Relaxed structures: Mn2Fe2Co

In Mn2Fe2Co, a fraction x of the Fe atoms was replaced by Ni. Every composition used one cell of 10 atoms with 4 of these sites, and the atoms and the lattice relaxed.

Mn2Fe2Co (Cm), spin-polarized, relaxed in PBEsol (GPAW):
{"group": "Cm", "cell": {"a": 4.237, "b": 2.443, "c": 10.14, "beta": 98.06}, "sites": [["Co", "2a", 0.4004, 0, 0.2017], ["Fe", "2a", 0.099, 0.5, 0.7961], ["Fe", "2a", 0.4998, 0.5, 0.0008], ["Mn", "2a", 0.2004, 0, 0.6002], ["Mn", "2a", 0.3004, 0.5, 0.4012]]}

Mn2Ni2Co (Cm), spin-polarized, relaxed in PBEsol (GPAW):
{"group": "Cm", "cell": {"a": 4.238, "b": 2.446, "c": 10.131, "beta": 98.04}, "sites": [["Co", "2a", 0.0998, 0.5, 0.7985], ["Mn", "2a", 0.1996, 0, 0.5979], ["Mn", "2a", 0.3009, 0.5, 0.4037], ["Ni", "2a", 0.4002, 0, 0.2013], ["Ni", "2a", 0.4996, 0.5, 0.9985]]}
